Tetragonal TaNb2TiRu4 from first principles

This crystal was built from TaNb2WRu4 (I4mm; itself made from NbRu by substitution) by replacing W by Ti.

How was it computed?
We optimised the atoms and lattice with plane-wave PBE in VASP, keeping the symmetry. For comparison we relaxed it with the machine-learned potential PET-OMAD-S.

Computing times, on virtual CPUs of a shared server
Method | k-points | One run
PBE (VASP) | 9×9×9 | 4.8 min on 1 CPU
LAK (VASP) | 9×9×9 | 5.1 min on 2 CPUs
PET-OMAD-S | n/a | under 1 s on 1 CPU
One run is the wall time to compute the 8-atom cell from scratch, at fixed geometry with those k-points, plus any analysis of its bands, orbitals and charges, which differs between methods.

The density of states is a broadened average over interpolated bands, and can be 20% or more from the value at the Fermi level itself.

What does the calculation predict?
Method | Formation energy (eV/atom) | Volume per atom (Å³) | Bulk modulus (GPa) | Density of states at E_F (states/eV per atom)
PBE | −0.360 | 15.63 | n/a | 0.96
PET-OMAD-S | −0.347 | 15.13 | 237 | n/a

It has no band gap in PBE, and the states at the Fermi level are mainly Ru d and Nb d.

What is known of its stability?
At 0 K, PET-OMAD-S finds it unstable, with imaginary vibration in a supercell of 32 atoms (down to 65i cm⁻¹).

Where are the atoms?
The crystal is tetragonal (I4mm). Its primitive cell in fractional coordinates:
a, b, c = 4.347, 4.347, 7.296 Å; α, β, γ = 107.33°, 72.67°, 90°
Nb 0.9989 0.0011 0.0022
Nb 0.2503 0.7497 0.4994
Ru 0.6316 0.8684 0.7369
Ru 0.1316 0.3684 0.7369
Ru 0.3685 0.1315 0.263
Ru 0.8685 0.6315 0.263
Ta 0.5011 0.4989 0.9979
Ti 0.7496 0.2504 0.5007